Relaxed structures from a DFT study of As on F's site in YOF (R-3m)

They can include metastable forms and reference structures, such as a clean host or a free molecule. Learned potentials proposed many of the starting structures, and made any amorphous part.

A periodic cell (AsF43O44Y44, charge +1, atomic moments summing to 0.8 μB), relaxed in r2SCAN:
132
Lattice="-1.8981 -1.0959 12.5995 -11.3886 2.1917 -6.2998 3.7962 -10.9587 -6.2998" pbc="T T T"
O -7.569 -8.769 -10.388
O -5.671 -7.664 -8.645
O -7.594 -4.338 -8.636
Y -7.505 -8.806 -8.193
Y -5.673 -5.437 -8.079
Y -3.784 -8.735 -8.028
F -1.894 -9.843 -6.979
F -3.829 -6.563 -6.983
F -7.445 -6.382 -7.039
F -9.48 -3.244 -7.009
F -3.798 -8.779 -5.617
F 0.003 -8.771 -5.606
F -1.899 -5.506 -5.623
F -5.637 -5.404 -5.553
F -7.586 -2.162 -5.614
F -9.471 1.114 -5.647
F -9.436 -5.297 -5.536
Y -1.882 -9.863 -4.555
Y 1.898 -9.859 -4.579
Y -3.779 -6.579 -4.571
Y 0.014 -6.586 -4.558
Y -7.611 0.022 -4.555
Y -7.415 -6.348 -4.474
Y -9.493 -3.235 -4.547
Y -5.665 -3.219 -4.538
O -5.726 -7.69 -4.051
O -1.897 -7.671 -4.007
O 1.91 -7.686 -4.006
O -3.793 -4.391 -3.983
O -9.493 -1.064 -4.012
O -5.736 -1.061 -3.957
O -7.554 -4.254 -3.94
O -5.685 -9.86 -2.28
O -1.895 -9.877 -2.296
O 1.966 -9.892 -2.291
O -3.827 -6.589 -2.309
O 0.018 -6.578 -2.298
O -7.589 -6.525 -2.274
O -9.507 -3.257 -2.274
O -5.667 -3.255 -2.252
O -11.389 -0.009 -2.336
O -3.807 0.012 -2.261
O -1.897 -3.326 -2.245
O -7.647 0.042 -2.238
Y -9.48 -7.67 -1.694
Y -5.688 -7.676 -1.725
Y -1.904 -7.671 -1.748
Y 1.919 -7.646 -1.732
Y -3.801 -4.394 -1.715
Y 0.009 -4.395 -1.735
Y -7.585 -4.321 -1.681
Y -9.516 -1.088 -1.723
Y -5.715 -1.067 -1.697
Y -1.944 -1.134 -1.677
F -7.6 -8.755 -0.724
F -3.785 -8.763 -0.682
F -0.104 -8.702 -0.722
F -9.502 -5.466 -0.696
F -5.696 -5.472 -0.676
F -1.904 -5.524 -0.682
F -7.589 -2.17 -0.673
F -3.804 -2.184 -0.666
F 0.004 -2.197 -0.675
F -9.658 1.199 -0.576
As 2.255 -10.073 0.371
F -9.475 -7.652 0.648
F -5.701 -7.677 0.655
F -1.915 -7.672 0.719
F -7.607 -4.369 0.681
F -3.794 -4.382 0.686
F -0.002 -4.393 0.689
F -9.481 -1.076 0.672
F -5.685 -1.071 0.704
F -1.913 -1.101 0.696
F -0.131 -11.088 0.799
Y -3.801 -8.761 1.739
Y -7.56 -8.748 1.696
Y -0.061 -8.732 1.706
Y -9.491 -5.46 1.727
Y -5.685 -5.464 1.723
Y -1.913 -5.489 1.728
Y -11.384 -2.211 1.725
Y -7.593 -2.189 1.743
Y -3.811 -2.192 1.737
Y -0.007 -2.212 1.694
Y -9.434 1.065 1.766
O 1.966 -9.893 2.244
O -5.683 -9.853 2.285
O -1.916 -9.841 2.314
O -7.582 -6.56 2.267
O -3.811 -6.578 2.286
O -0.015 -6.572 2.3
O -9.493 -3.264 2.275
O -5.712 -3.288 2.272
O -1.905 -3.3 2.278
O -11.384 0.039 2.252
O -7.584 0.001 2.304
O -3.776 0.013 2.313
O -3.802 -8.756 4.025
O 0.05 -8.797 3.969
O -5.674 -5.461 3.997
O -1.909 -5.506 4.002
O -11.394 -2.158 3.985
O -7.596 -2.187 4.005
O -3.834 -2.208 3.971
Y -1.921 -3.322 4.525
Y -1.892 -9.854 4.572
Y -3.801 -6.571 4.562
Y 0 -6.584 4.557
Y -9.493 -3.27 4.563
Y -5.704 -3.282 4.563
Y -11.376 0 4.575
Y -7.577 -0.007 4.586
Y -3.806 -0.022 4.573
F 0.005 -10.95 5.635
F -1.862 -7.689 5.605
F -7.606 -4.381 5.608
F -3.803 -4.379 5.629
F -0.031 -4.367 5.614
F -1.997 -1.307 5.553
F -9.488 -1.084 5.616
F -5.703 -1.104 5.598
F 0 -6.571 6.99
F -1.928 -3.363 7.047
F -5.726 -3.272 6.997
F -7.582 -0.005 6.995
Y -3.818 -4.449 8.059
Y -2.005 -1.361 8.137
Y -5.739 -1.1 8.076
O -1.897 -5.503 8.602
O -3.884 -2.297 8.665
O -1.936 -1.115 10.331

A periodic cell (AsF43O44Y44, charge +3, atomic moments summing to 0.7 μB), relaxed in r2SCAN:
132
Lattice="-1.8981 -1.0959 12.5995 -11.3886 2.1917 -6.2998 3.7962 -10.9587 -6.2998" pbc="T T T"
O -7.59 -8.741 -10.418
O -5.714 -7.7 -8.595
O -7.588 -4.399 -8.56
Y -7.635 -8.727 -8.245
Y -3.783 -8.775 -8.056
Y -5.697 -5.483 -8.008
F -9.503 -3.14 -7.056
F -1.946 -9.843 -6.929
F -7.614 -6.59 -6.913
F -3.847 -6.616 -6.948
F -9.47 1.139 -5.662
F 0.029 -8.766 -5.625
F -1.926 -5.472 -5.611
F -9.525 -5.318 -5.626
F -7.607 -2.143 -5.628
F -5.738 -5.506 -5.451
As -7.368 -8.813 -5.397
F -3.744 -8.756 -5.437
Y 1.901 -9.827 -4.625
Y 0.017 -6.573 -4.566
Y -3.715 -6.515 -4.63
Y -9.561 -3.174 -4.569
Y -7.594 0.01 -4.569
Y -1.76 -9.861 -4.544
Y -7.774 -6.227 -4.513
Y -5.689 -3.233 -4.546
O -6.152 -7.959 -4.381
O -1.858 -7.642 -4.005
O 1.906 -7.649 -4.027
O -3.784 -4.378 -3.997
O -7.65 -4.19 -3.956
O -5.709 -1.086 -3.992
O -9.525 -1.031 -4.02
O -3.955 -6.674 -2.436
O -5.609 -9.903 -2.346
O -1.847 -9.833 -2.254
O 1.903 -9.822 -2.345
O 0.002 -6.551 -2.283
O -7.558 -6.51 -2.328
O -5.697 -3.275 -2.257
O -1.893 -3.292 -2.284
O -9.528 -3.233 -2.278
O -7.576 -0.006 -2.325
O -11.385 0.057 -2.304
O -3.832 0.028 -2.24
Y 1.887 -7.637 -1.751
Y -0.009 -4.349 -1.77
Y -9.488 -1.062 -1.757
Y 0.028 -10.933 -1.729
Y -5.734 -7.685 -1.661
Y -1.903 -7.663 -1.747
Y -9.514 -7.628 -1.745
Y -3.826 -4.39 -1.736
Y -7.607 -4.304 -1.677
Y -5.702 -1.083 -1.694
Y -1.946 -1.114 -1.683
F -1.978 -5.511 -0.755
F -3.809 -8.76 -0.681
F -7.595 -8.738 -0.734
F 0.039 -8.742 -0.666
F -9.469 -5.457 -0.696
F -5.671 -5.502 -0.674
F -3.772 -2.226 -0.697
F 0.031 -2.174 -0.692
F -7.636 -2.159 -0.629
F -9.258 0.958 -0.591
F -0.059 -4.362 0.645
F -0.088 -10.93 0.703
F -5.707 -7.676 0.653
F -1.917 -7.65 0.672
F -9.457 -7.643 0.656
F -7.549 -4.405 0.705
F -3.791 -4.384 0.694
F -5.63 -1.153 0.67
F -1.911 -1.097 0.669
F -9.469 -1.15 0.89
Y -7.563 -8.743 1.73
Y -3.797 -8.75 1.75
Y -0.081 -8.695 1.729
Y -1.92 -5.452 1.736
Y -11.381 -2.308 1.656
Y -0.03 -2.183 1.698
Y -9.465 -5.509 1.751
Y -5.666 -5.495 1.77
Y -7.508 -2.319 1.788
Y -3.782 -2.199 1.753
Y -9.016 0.827 1.79
O -11.343 0.641 1.855
O -5.69 -9.845 2.289
O -1.924 -9.837 2.311
O 1.831 -9.783 2.279
O -7.568 -6.583 2.327
O -3.791 -6.577 2.306
O -0.028 -6.53 2.295
O -9.485 -3.346 2.309
O -5.641 -3.332 2.349
O -1.889 -3.27 2.311
O -3.746 -0.005 2.295
O -7.301 -0.167 2.39
O -11.381 -1.976 3.841
O -3.806 -8.752 4.028
O -0.013 -8.735 4.012
O -1.901 -5.447 4.022
O -3.768 -2.165 4.049
O -5.679 -5.498 4.063
O -7.575 -2.252 4.066
Y -1.912 -9.838 4.577
Y -3.776 -6.568 4.577
Y -0.009 -6.551 4.558
Y -9.482 -3.277 4.567
Y -5.66 -3.312 4.625
Y -1.888 -3.262 4.576
Y -7.495 -0.051 4.661
Y -11.377 0.063 4.653
F 0.034 -10.947 5.587
F -1.902 -7.65 5.634
F 0.002 -4.297 5.642
F -9.494 -1.074 5.603
F -5.681 -1.101 5.643
F -7.606 -4.444 5.668
F -3.744 -4.353 5.67
F -1.846 -1.007 5.7
F 0.019 -6.552 6.965
F -5.714 -3.29 6.999
F -7.602 0.008 7.001
F -1.873 -3.205 7.145
Y -3.811 -4.384 8.053
Y -5.783 -1.073 8.075
Y -2.237 -1.067 8.088
O -1.887 -5.493 8.568
O -3.945 -2.211 8.646
O -1.897 -1.121 10.269

A periodic cell (AsF21O22Y22), relaxed in r2SCAN:
66
Lattice="7.5924 -6.5752 0 -7.5924 -2.1917 6.2998 -1.8981 -7.6711 -6.2998" pbc="T T T"
F -0.004 -8.791 -5.693
Y 3.782 -13.135 -4.624
Y 1.868 -9.929 -4.557
Y -1.847 -9.798 -4.616
O -1.888 -7.628 -4.135
O 3.778 -10.978 -4.008
O 0.016 -10.95 -3.992
O 1.747 -7.792 -3.967
O 5.699 -9.832 -2.383
O -3.78 -6.585 -2.369
O -0.013 -6.532 -2.351
O 0.049 -13.116 -2.259
O -1.88 -9.816 -2.335
O 3.735 -6.618 -2.26
O 1.889 -9.876 -2.231
Y -1.885 -7.637 -1.927
Y -3.828 -10.921 -1.758
Y -5.669 -7.687 -1.756
Y 0.044 -4.348 -1.824
Y 3.843 -10.968 -1.735
Y -0.009 -10.946 -1.722
Y 1.823 -7.689 -1.681
Y 5.7 -7.7 -1.74
F -4.119 -9.011 -0.751
F 0.029 -2.221 -0.775
F -5.695 -12.054 -0.719
F 1.973 -12.093 -0.684
F -1.922 -12.01 -0.728
F -7.579 -8.764 -0.712
F 3.806 -8.791 -0.698
F 1.871 -5.455 -0.704
F -1.762 -5.08 -0.736
F -0.116 -8.656 -0.639
F -1.894 -14.213 0.639
F 0.005 -10.952 0.623
F 5.715 -7.638 0.607
F 3.801 -4.384 0.619
F -3.825 -11.064 0.719
F -5.703 -7.717 0.742
F 1.888 -7.659 0.666
As -2.45 -7.36 0.718
F 0.12 -4.278 0.728
F -3.759 -4.35 0.754
Y -5.662 -5.468 1.64
Y -1.885 -12.077 1.705
Y -7.581 -8.74 1.664
Y 3.75 -8.749 1.69
Y 1.952 -5.458 1.736
Y -3.921 -9.083 1.845
Y -0.076 -8.722 1.768
Y -1.652 -5.203 1.793
O -3.646 -6.677 2.125
O 1.836 -9.874 2.23
O -7.565 -6.548 2.234
O -1.91 -9.945 2.321
O 3.812 -6.561 2.26
O 0.117 -6.495 2.342
O -1.871 -3.092 2.293
O -5.565 -5.52 3.885
O -3.888 -2.22 3.899
O -0.015 -8.745 4.007
O -1.886 -5.439 3.985
Y -3.74 -6.597 4.525
Y -5.691 -3.306 4.491
Y 0.04 -6.553 4.566
F -1.896 -7.636 5.563

A periodic cell (AsF43O44Y44, charge +2), relaxed in r2SCAN:
132
Lattice="-1.8981 -1.0959 12.5995 -11.3886 2.1917 -6.2998 3.7962 -10.9587 -6.2998" pbc="T T T"
O -7.588 -8.742 -10.412
O -5.693 -7.728 -8.596
O -7.581 -4.408 -8.559
Y -7.63 -8.721 -8.22
Y -3.763 -8.801 -8.074
Y -5.688 -5.5 -8.002
F -9.492 -3.143 -7.057
F -3.832 -6.623 -6.965
F -1.942 -9.854 -6.942
F -7.601 -6.608 -6.935
F -9.457 1.14 -5.687
F 0.022 -8.757 -5.623
F -1.943 -5.465 -5.61
F -9.521 -5.338 -5.635
F -7.587 -2.164 -5.639
F -5.731 -5.517 -5.487
As -7.309 -8.857 -5.397
F -3.712 -8.732 -5.43
Y 1.904 -9.825 -4.618
Y 0.013 -6.558 -4.564
Y -3.74 -6.526 -4.629
Y -5.685 -3.265 -4.565
Y -9.534 -3.202 -4.577
Y -7.565 -0.004 -4.612
Y -1.761 -9.853 -4.546
Y -7.801 -6.33 -4.488
O -6.104 -7.927 -4.28
O -1.852 -7.632 -3.996
O 1.906 -7.642 -4.028
O -3.78 -4.376 -3.999
O -7.636 -4.237 -3.969
O -5.665 -1.112 -4.035
O -9.507 -1.046 -4.05
O -3.938 -6.662 -2.429
O -7.517 -0.034 -2.415
O -5.572 -9.91 -2.326
O -1.836 -9.828 -2.258
O 1.9 -9.818 -2.345
O -7.587 -6.513 -2.289
O 0.01 -6.54 -2.28
O -5.691 -3.283 -2.272
O -1.885 -3.285 -2.295
O -9.51 -3.244 -2.289
O -3.818 0.029 -2.254
O -11.342 0.063 -2.303
Y 0.003 -4.338 -1.773
Y -9.447 -1.067 -1.788
Y 0.034 -10.937 -1.726
Y -5.737 -7.695 -1.711
Y -1.901 -7.654 -1.747
Y -9.548 -7.603 -1.706
Y 1.888 -7.638 -1.747
Y -3.815 -4.393 -1.745
Y -7.598 -4.316 -1.694
Y -5.684 -1.095 -1.725
Y -1.934 -1.106 -1.697
F -1.97 -5.501 -0.757
F -3.789 -8.751 -0.682
F -7.586 -8.737 -0.737
F 0.032 -8.731 -0.665
F -5.658 -5.498 -0.683
F -9.486 -5.439 -0.676
F -3.759 -2.232 -0.709
F 0.04 -2.173 -0.704
F -7.616 -2.152 -0.644
F -8.977 0.798 -0.585
F -5.704 -7.673 0.641
F -0.052 -4.367 0.64
F -0.062 -10.914 0.69
F -9.458 -7.641 0.672
F -1.917 -7.631 0.676
F -7.543 -4.407 0.698
F -3.776 -4.38 0.695
F -5.608 -1.157 0.653
F -1.9 -1.094 0.662
F -9.465 -1.18 0.902
Y -7.558 -8.756 1.721
Y -3.794 -8.745 1.733
Y -0.097 -8.683 1.749
Y -1.914 -5.441 1.737
Y -11.379 -2.271 1.66
Y -3.772 -2.196 1.744
Y -0.003 -2.177 1.689
Y -9.463 -5.504 1.756
Y -5.664 -5.499 1.757
Y -7.503 -2.312 1.774
Y -9.021 0.836 1.768
O -11.334 0.588 1.99
O -5.678 -9.847 2.266
O -1.927 -9.841 2.305
O -7.564 -6.593 2.327
O -3.789 -6.573 2.301
O -0.023 -6.517 2.298
O -9.479 -3.35 2.312
O -5.63 -3.334 2.331
O -1.867 -3.256 2.311
O -3.74 -0.003 2.291
O 1.744 -9.727 2.37
O -7.283 -0.17 2.376
O -11.379 -1.987 3.846
O -3.8 -8.749 4.017
O -1.902 -5.434 4.017
O -3.759 -2.168 4.034
O -0.066 -8.697 4.058
O -5.677 -5.501 4.053
O -7.56 -2.256 4.053
Y -1.922 -9.834 4.579
Y -3.777 -6.565 4.575
Y -0.015 -6.528 4.568
Y -9.475 -3.277 4.556
Y -5.648 -3.316 4.608
Y -1.868 -3.246 4.579
Y -7.483 -0.049 4.643
Y -11.366 0.087 4.59
F 0.011 -10.934 5.604
F -7.591 -4.443 5.649
F 0.019 -4.294 5.626
F -9.481 -1.092 5.577
F -5.663 -1.107 5.633
F -1.93 -7.625 5.656
F -3.726 -4.353 5.654
F -1.842 -1.023 5.665
F 0.013 -6.53 6.971
F -5.682 -3.304 6.976
F -7.583 0.005 6.982
F -1.855 -3.196 7.123
Y -3.8 -4.364 8.042
Y -5.745 -1.082 8.06
Y -2.162 -0.985 8.112
O -1.888 -5.48 8.565
O -3.898 -2.189 8.633
O -1.913 -1.086 10.308

A periodic cell (AsF21O22Y22, charge +2), relaxed in r2SCAN:
66
Lattice="7.5924 -6.5752 0 -7.5924 -2.1917 6.2998 -1.8981 -7.6711 -6.2998" pbc="T T T"
F 0.006 -8.774 -5.584
Y 3.75 -13.102 -4.596
Y -1.881 -9.84 -4.562
Y 1.851 -9.863 -4.514
O -0.026 -10.961 -3.966
O 3.785 -10.875 -4.037
O -1.941 -7.657 -4.049
O 1.829 -7.686 -3.938
O -3.837 -6.482 -2.358
O -0.042 -13.175 -2.322
O -5.692 -9.87 -2.288
O 5.703 -9.846 -2.283
O -0.027 -6.584 -2.268
O 1.846 -9.867 -2.229
O -1.894 -9.789 -2.219
Y -1.985 -7.541 -1.869
Y -3.848 -10.977 -1.761
Y -5.732 -7.66 -1.765
Y 0 -11.038 -1.705
Y 3.762 -10.919 -1.721
Y 1.874 -7.676 -1.68
Y 5.707 -7.689 -1.655
Y 0.026 -4.388 -1.705
F -3.946 -8.674 -0.785
F -1.923 -12.229 -0.706
F 1.901 -12.1 -0.689
F -7.583 -8.758 -0.665
F 3.793 -8.76 -0.678
F 1.89 -5.512 -0.666
F -5.646 -12.041 -0.623
F -1.919 -5.623 -0.575
F 0.016 -2.222 -0.646
F -0.017 -8.751 -0.477
As -1.906 -9.577 0.23
F -1.903 -14.265 0.724
F -3.805 -10.748 0.68
F 1.947 -7.692 0.735
F 5.696 -7.665 0.654
F -3.773 -4.367 0.688
F -0.002 -4.391 0.702
F 3.765 -4.37 0.693
F 0.198 -10.983 0.795
F -5.73 -7.663 0.76
Y -1.843 -12.146 1.745
Y -7.624 -8.764 1.737
Y 3.854 -8.749 1.745
Y 1.886 -5.467 1.727
Y -5.642 -5.488 1.766
Y -1.884 -5.401 1.762
Y 0.29 -8.755 1.914
Y -4.014 -8.691 1.856
O -1.833 -9.785 2.165
O -7.578 -6.591 2.333
O -3.722 -6.587 2.268
O -0.05 -6.619 2.264
O 3.791 -6.564 2.284
O -1.854 -3.258 2.311
O 2.029 -9.893 2.384
O -3.796 -8.795 4.034
O -5.653 -5.513 4.042
O -1.919 -5.467 4.005
O 0.03 -8.827 4.073
Y -3.77 -6.579 4.6
Y -0.023 -6.597 4.579
Y -5.635 -3.32 4.651
F -1.902 -7.661 5.608

A periodic cell (AsF21O22Y22, charge +1, atomic moments summing to 0.7 μB), relaxed in r2SCAN:
66
Lattice="7.5924 -6.5752 0 -7.5924 -2.1917 6.2998 -1.8981 -7.6711 -6.2998" pbc="T T T"
F 0.022 -8.786 -5.618
Y 3.75 -13.15 -4.642
Y -1.884 -9.868 -4.628
Y 1.912 -9.887 -4.612
O -1.918 -7.655 -4.155
O -0.016 -11.011 -4.085
O 3.812 -10.99 -4.083
O 1.922 -7.694 -4.026
O -0.126 -13.239 -2.393
O 1.925 -9.928 -2.425
O -3.871 -6.617 -2.4
O -1.828 -9.828 -2.343
O 5.682 -9.82 -2.345
O 0.019 -6.685 -2.334
O 3.781 -6.616 -2.251
O -5.657 -9.799 -2.202
Y -1.949 -7.643 -1.986
Y 0.012 -11.004 -1.822
Y 3.778 -10.973 -1.805
Y -5.751 -7.64 -1.764
Y 1.88 -7.77 -1.741
Y 5.696 -7.699 -1.743
Y -0.041 -4.435 -1.747
Y -3.732 -10.841 -1.635
F -1.961 -5.444 -1.056
F -5.69 -12.06 -0.679
F 1.857 -12.082 -0.741
F -1.836 -11.98 -0.681
F -7.6 -8.752 -0.665
F 3.744 -8.818 -0.678
F 1.821 -5.546 -0.66
F -0.004 -2.235 -0.673
F 0.342 -9.13 -0.648
F -3.57 -8.67 -0.58
F -1.907 -14.22 0.607
F 5.649 -7.665 0.622
F -3.778 -4.421 0.647
F -3.79 -10.944 0.69
F -5.643 -7.697 0.667
As -1.286 -7.26 0.732
F -0.164 -4.417 0.734
F 3.758 -4.424 0.652
F 0.064 -11.132 0.813
F 1.868 -7.723 0.804
Y -1.896 -12.093 1.717
Y -7.553 -8.796 1.696
Y 3.799 -8.691 1.741
Y 1.853 -5.501 1.669
Y 0.203 -9.124 1.809
Y -3.8 -8.79 1.802
Y -5.681 -5.594 1.771
Y -2.13 -5.177 1.984
O -0.227 -6.702 2.164
O -1.871 -9.864 2.266
O -7.598 -6.663 2.316
O 3.742 -6.546 2.254
O 2.1 -10.007 2.373
O -3.816 -6.585 2.395
O -1.911 -3.077 2.38
O 0.075 -8.82 4.024
O -5.722 -5.54 4.059
O -1.891 -5.395 4.127
Y -3.834 -6.614 4.621
Y -0.042 -6.623 4.611
Y -5.626 -3.332 4.631
F -1.904 -7.684 5.568

A periodic cell (AsF21O22Y22, charge +1, atomic moments summing to 0.8 μB), relaxed in r2SCAN:
66
Lattice="7.5924 -6.5752 0 -7.5924 -2.1917 6.2998 -1.8981 -7.6711 -6.2998" pbc="T T T"
F 0.005 -8.78 -5.594
Y 3.754 -13.132 -4.606
Y 1.887 -9.867 -4.571
Y -1.898 -9.843 -4.59
O -1.94 -7.647 -4.077
O 0.006 -10.983 -4.025
O 3.796 -10.96 -4.036
O 1.859 -7.667 -3.974
O 5.705 -9.809 -2.356
O -0.071 -13.205 -2.345
O -1.904 -9.856 -2.331
O 1.891 -9.874 -2.344
O -3.855 -6.576 -2.334
O -5.67 -9.811 -2.211
O -0.087 -6.647 -2.248
Y -2.026 -7.701 -1.876
Y -0.01 -10.998 -1.783
Y 3.765 -10.929 -1.783
Y -3.784 -10.923 -1.677
Y 1.887 -7.714 -1.698
Y 5.682 -7.68 -1.729
Y -5.744 -7.64 -1.732
Y -0.02 -4.375 -1.725
F -2.042 -5.274 -0.762
F -5.696 -12.065 -0.686
F 1.861 -12.061 -0.711
F -1.891 -12.015 -0.683
F 0.116 -9.042 -0.673
F -7.625 -8.767 -0.654
F 3.805 -8.806 -0.708
F 2.005 -5.438 -0.72
F 0.011 -2.182 -0.709
F -3.654 -8.683 -0.569
As -0.36 -6.788 0.32
F -1.914 -14.221 0.644
F -3.833 -10.947 0.696
F -5.698 -7.695 0.68
F 5.671 -7.674 0.658
F -3.866 -4.361 0.732
F 3.806 -4.374 0.68
F 0.032 -11.086 0.782
F 2.018 -7.802 0.762
F -0.064 -4.225 0.754
Y -1.906 -12.078 1.724
Y -7.611 -8.778 1.732
Y 1.916 -5.466 1.677
Y 0.087 -9.027 1.823
Y -3.861 -8.818 1.777
Y 3.8 -8.73 1.781
Y -5.694 -5.551 1.756
Y -2.071 -5.286 1.817
O -1.909 -9.822 2.23
O -0.099 -6.632 2.228
O -7.603 -6.641 2.33
O -3.757 -6.625 2.269
O 3.775 -6.54 2.288
O 1.97 -9.945 2.387
O -1.928 -3.196 2.353
O -3.808 -8.807 4.015
O 0.026 -8.784 4.027
O -5.686 -5.526 4.012
O -1.893 -5.434 4.027
Y -3.79 -6.601 4.571
Y -0.023 -6.595 4.595
Y -5.657 -3.319 4.625
F -1.908 -7.663 5.589

A periodic cell (AsF21O22Y22, charge +4), relaxed in HSE06:
66
Lattice="7.5924 -6.5752 0 -7.5924 -2.1917 6.2998 -1.8981 -7.6711 -6.2998" pbc="T T T"
F -0.006 -8.782 -5.652
Y -1.809 -9.783 -4.57
Y 3.78 -13.141 -4.525
Y 1.877 -9.946 -4.518
O 0.036 -10.973 -3.999
O 3.795 -10.992 -3.992
O -1.926 -7.639 -4.04
O 1.676 -7.82 -3.914
O -0.191 -13.244 -2.461
O 5.682 -9.662 -2.462
O -1.841 -9.816 -2.295
O -3.812 -6.56 -2.263
O -0.041 -6.564 -2.282
O 1.882 -9.914 -2.223
O -5.672 -9.81 -2.222
Y -0.036 -10.992 -1.767
Y -1.92 -7.64 -1.843
Y 0.03 -4.386 -1.807
Y -3.756 -10.861 -1.674
Y 3.802 -10.922 -1.749
Y 1.807 -7.722 -1.663
Y -5.747 -7.647 -1.75
Y 5.697 -7.645 -1.641
F -5.654 -12.091 -0.667
F 1.766 -12.143 -0.673
F -1.884 -12.025 -0.667
F -7.614 -8.722 -0.668
F 1.868 -5.497 -0.674
F -1.857 -5.3 -0.679
F 0.058 -2.286 -0.728
F -3.762 -8.753 -0.553
F 3.798 -8.767 -0.614
F -0.015 -8.764 -0.538
F -1.956 -14.244 0.633
F 5.729 -7.609 0.617
F 3.808 -4.42 0.637
F -3.806 -4.43 0.722
F -3.8 -10.987 0.809
F -5.707 -7.715 0.819
F 1.899 -7.648 0.837
F 0.03 -4.366 0.841
F 0.018 -10.988 0.852
As -1.917 -7.629 1.083
Y -1.921 -12.197 1.662
Y -7.672 -8.784 1.73
Y -5.72 -5.54 1.674
Y 1.983 -5.406 1.65
Y -1.899 -4.981 1.736
Y -4.196 -9.025 1.789
Y 0.389 -9.001 1.786
Y 3.846 -8.646 1.781
O -1.906 -9.216 1.857
O -0.552 -6.88 1.945
O -3.299 -6.872 1.954
O -7.625 -6.606 2.274
O 3.801 -6.515 2.313
O 2.123 -9.991 2.362
O -1.865 -3.01 2.354
O -5.53 -5.646 3.867
O -1.885 -5.374 3.927
O -3.857 -8.835 3.964
O 0.07 -8.835 3.962
Y -3.718 -6.616 4.592
Y -0.048 -6.62 4.588
Y -5.583 -3.349 4.618
F -1.896 -7.657 5.532

A periodic cell (AsF21O22Y22, charge +3, net moment 1 μB), relaxed in HSE06:
66
Lattice="7.5924 -6.5752 0 -7.5924 -2.1917 6.2998 -1.8981 -7.6711 -6.2998" pbc="T T T"
F 0.038 -8.777 -5.654
Y 3.773 -13.099 -4.616
Y 1.94 -9.864 -4.591
Y -1.819 -9.83 -4.614
O 3.842 -10.957 -4.077
O 0.059 -10.947 -4.058
O -1.922 -7.629 -4.143
O 1.801 -7.7 -3.993
O -0.162 -13.226 -2.491
O 5.706 -9.646 -2.482
O 1.956 -9.889 -2.369
O -3.823 -6.513 -2.357
O -1.809 -9.784 -2.343
O -0.022 -6.612 -2.306
O -5.609 -9.76 -2.231
Y -1.951 -7.599 -1.981
Y 0.027 -10.955 -1.832
Y 3.823 -10.896 -1.804
Y -5.732 -7.603 -1.789
Y 0.009 -4.382 -1.784
Y -3.707 -10.843 -1.693
Y 1.88 -7.715 -1.745
Y 5.721 -7.624 -1.649
F -1.877 -5.364 -0.753
F 1.783 -12.068 -0.716
F -5.586 -12.033 -0.709
F -1.812 -11.971 -0.697
F -7.608 -8.733 -0.71
F 3.807 -8.737 -0.674
F 1.887 -5.527 -0.718
F 0.001 -2.236 -0.681
F 0.287 -8.973 -0.603
F -3.659 -8.658 -0.618
F -1.906 -14.203 0.58
F 5.704 -7.608 0.612
F -3.791 -4.358 0.611
F 3.8 -4.375 0.612
F -5.721 -7.676 0.673
F -3.724 -10.878 0.78
As -1.611 -7.679 0.844
F 1.956 -7.646 0.826
F -0.017 -4.403 0.803
F 0.039 -11.004 0.93
Y -1.874 -12.165 1.631
Y 1.977 -5.394 1.609
Y -7.617 -8.775 1.693
O -1.817 -9.163 1.777
Y 0.492 -9.025 1.785
Y -4.072 -8.769 1.762
Y 3.904 -8.64 1.762
Y -5.665 -5.553 1.751
Y -2.041 -5.13 1.779
O -0.432 -6.855 1.897
O -7.601 -6.642 2.295
O -3.776 -6.56 2.279
O 3.815 -6.49 2.267
O -1.855 -3.093 2.331
O 2.223 -9.987 2.387
O -3.768 -8.82 3.947
O 0.096 -8.83 3.941
O -5.669 -5.525 4.023
O -1.819 -5.385 3.954
Y -3.759 -6.572 4.519
Y -0.022 -6.605 4.565
Y -5.557 -3.317 4.633
F -1.882 -7.636 5.526

A periodic cell (AsF21O22Y22, charge +2), relaxed in HSE06:
66
Lattice="7.5924 -6.5752 0 -7.5924 -2.1917 6.2998 -1.8981 -7.6711 -6.2998" pbc="T T T"
F 0.008 -8.813 -5.634
Y 3.753 -13.153 -4.604
Y -1.857 -9.881 -4.598
Y 1.932 -9.89 -4.599
O 0.024 -10.992 -4.06
O 3.833 -11.013 -4.087
O -1.942 -7.673 -4.116
O 1.821 -7.717 -4
O -0.166 -13.261 -2.46
O 5.676 -9.687 -2.471
O 1.972 -9.945 -2.428
O -1.813 -9.818 -2.316
O -0.027 -6.685 -2.283
O -3.851 -6.556 -2.347
O -5.627 -9.803 -2.219
Y -1.973 -7.634 -1.936
Y 0.027 -11.001 -1.836
Y 3.806 -10.941 -1.799
Y -5.746 -7.647 -1.768
Y -3.723 -10.877 -1.675
Y 1.875 -7.772 -1.743
Y 5.704 -7.641 -1.687
Y -0.033 -4.425 -1.743
F -1.903 -5.416 -0.794
F -5.624 -12.059 -0.682
F 1.761 -12.091 -0.708
F -1.819 -12.007 -0.692
F -7.605 -8.767 -0.687
F 3.784 -8.804 -0.67
F 1.849 -5.555 -0.698
F 0.516 -9.19 -0.576
F -3.687 -8.705 -0.625
F -0.061 -2.263 -0.65
F -1.912 -14.248 0.583
F 5.664 -7.644 0.617
F -3.807 -4.435 0.623
F -5.724 -7.68 0.691
F 3.765 -4.425 0.65
F -3.725 -10.911 0.786
F 1.952 -7.667 0.83
F -0.061 -4.449 0.791
As -1.57 -7.718 0.857
F -0.011 -11.063 0.992
Y -1.899 -12.202 1.641
Y 1.914 -5.461 1.64
Y -7.621 -8.824 1.718
Y 0.445 -9.042 1.777
Y -4.025 -8.722 1.803
Y 3.886 -8.698 1.772
Y -5.72 -5.574 1.798
O -1.838 -9.207 1.924
Y -2.104 -5.258 1.854
O -0.402 -6.84 2.025
O -7.632 -6.702 2.335
O 3.789 -6.542 2.288
O -3.891 -6.545 2.411
O -5.393 -3.441 2.398
O -1.875 -3.156 2.352
O 0.094 -8.866 3.981
O -3.807 -8.838 4.006
O -1.872 -5.42 4.029
O -5.749 -5.525 4.087
Y -0.055 -6.647 4.545
Y -3.83 -6.594 4.594
Y -5.592 -3.336 4.645
F -1.904 -7.673 5.545
